Relaxed structures: MgV2O6

In MgV2O6, every V atom was replaced by Nb or Sb. Each began in the structure of MgV2O6, and the atoms and the lattice relaxed within its symmetry.

MgV2O6 (P-31m), unstable to distortion according to a learned potential, relaxed in HSE06 (VASP):
{"group": "P-31m", "cell": {"a": 4.817, "c": 4.519}, "sites": [["Mg", "1a", 0, 0, 0], ["O", "6k", 0, 0.3586, 0.2756], ["V", "2d", "1/3", "2/3", 0.5]]}

MgV2O6 (P-31m), unstable to distortion according to a learned potential, relaxed in vdW-DF3-opt1 (Quantum ESPRESSO):
{"group": "P-31m", "cell": {"a": 4.829, "c": 4.466}, "sites": [["Mg", "1a", 0, 0, 0], ["O", "6k", 0, 0.3561, 0.2715], ["V", "2d", "1/3", "2/3", 0.5]]}

MgV2O6 (P-31m), unstable to distortion according to a learned potential, relaxed in r2SCAN+rVV10 (VASP):
{"group": "P-31m", "cell": {"a": 4.837, "c": 4.451}, "sites": [["Mg", "1a", 0, 0, 0], ["O", "6k", 0, 0.3552, 0.2703], ["V", "2d", "1/3", "2/3", 0.5]]}

MgNb2O6 (P-31m), unstable to distortion according to a learned potential, relaxed in PBEsol (Quantum ESPRESSO):
{"group": "P-31m", "cell": {"a": 5.171, "c": 4.495}, "sites": [["Mg", "1a", 0, 0, 0], ["Nb", "2d", "1/3", "2/3", 0.5], ["O", "6k", 0, 0.35, 0.266]]}

MgNb2O6 (P-31m), unstable to distortion according to a learned potential, relaxed in r2SCAN (VASP):
{"group": "P-31m", "cell": {"a": 5.183, "c": 4.483}, "sites": [["Mg", "1a", 0, 0, 0], ["Nb", "2d", "1/3", "2/3", 0.5], ["O", "6k", 0, 0.3493, 0.266]]}

MgNb2O6 (P-31m), unstable to distortion according to a learned potential, relaxed in vdW-DF3-opt1 (Quantum ESPRESSO):
{"group": "P-31m", "cell": {"a": 5.177, "c": 4.468}, "sites": [["Mg", "1a", 0, 0, 0], ["Nb", "2d", "1/3", "2/3", 0.5], ["O", "6k", 0, 0.3492, 0.2645]]}

MgNb2O6 (P-31m), unstable to distortion according to a learned potential, relaxed in r2SCAN+rVV10 (VASP):
{"group": "P-31m", "cell": {"a": 5.214, "c": 4.463}, "sites": [["Mg", "1a", 0, 0, 0], ["Nb", "2d", "1/3", "2/3", 0.5], ["O", "6k", 0, 0.3466, 0.262]]}

MgSb2O6 (P-31m), relaxed in PBEsol (Quantum ESPRESSO):
{"group": "P-31m", "cell": {"a": 5.201, "c": 4.541}, "sites": [["Mg", "1a", 0, 0, 0], ["O", "6k", 0, 0.3504, 0.2623], ["Sb", "2d", "1/3", "2/3", 0.5]]}

MgSb2O6 (P-31m), relaxed in r2SCAN (VASP):
{"group": "P-31m", "cell": {"a": 5.172, "c": 4.519}, "sites": [["Mg", "1a", 0, 0, 0], ["O", "6k", 0, 0.3502, 0.264], ["Sb", "2d", "1/3", "2/3", 0.5]]}

MgSb2O6 (P-31m), relaxed in vdW-DF3-opt1 (Quantum ESPRESSO):
{"group": "P-31m", "cell": {"a": 5.212, "c": 4.501}, "sites": [["Mg", "1a", 0, 0, 0], ["O", "6k", 0, 0.3493, 0.2603], ["Sb", "2d", "1/3", "2/3", 0.5]]}

MgSb2O6 (P-31m), relaxed in r2SCAN+rVV10 (VASP):
{"group": "P-31m", "cell": {"a": 5.165, "c": 4.483}, "sites": [["Mg", "1a", 0, 0, 0], ["O", "6k", 0, 0.3496, 0.2624], ["Sb", "2d", "1/3", "2/3", 0.5]]}

MgNb2O6 (P-31m), held on the lattice of MgV2O6, relaxed in HSE06 (VASP):
{"group": "P-31m", "cell": {"a": 4.817, "c": 4.519}, "sites": [["Mg", "1a", 0, 0, 0], ["Nb", "2d", "1/3", "2/3", 0.5], ["O", "6k", 0, 0.3418, 0.2584]]}

MgNb2O6 (P-31m), held on the lattice of MgV2O6, relaxed in PBEsol (Quantum ESPRESSO):
{"group": "P-31m", "cell": {"a": 4.826, "c": 4.499}, "sites": [["Mg", "1a", 0, 0, 0], ["Nb", "2d", "1/3", "2/3", 0.5], ["O", "6k", 0, 0.3413, 0.2547]]}

MgNb2O6 (P-31m), held on the lattice of MgV2O6, relaxed in r2SCAN (VASP):
{"group": "P-31m", "cell": {"a": 4.838, "c": 4.483}, "sites": [["Mg", "1a", 0, 0, 0], ["Nb", "2d", "1/3", "2/3", 0.5], ["O", "6k", 0, 0.3404, 0.2551]]}

MgNb2O6 (P-31m), held on the lattice of MgV2O6, relaxed in vdW-DF3-opt1 (Quantum ESPRESSO):
{"group": "P-31m", "cell": {"a": 4.829, "c": 4.467}, "sites": [["Mg", "1a", 0, 0, 0], ["Nb", "2d", "1/3", "2/3", 0.5], ["O", "6k", 0, 0.3408, 0.2531]]}

MgNb2O6 (P-31m), held on the lattice of MgV2O6, relaxed in r2SCAN+rVV10 (VASP):
{"group": "P-31m", "cell": {"a": 4.837, "c": 4.451}, "sites": [["Mg", "1a", 0, 0, 0], ["Nb", "2d", "1/3", "2/3", 0.5], ["O", "6k", 0, 0.3376, 0.2491]]}
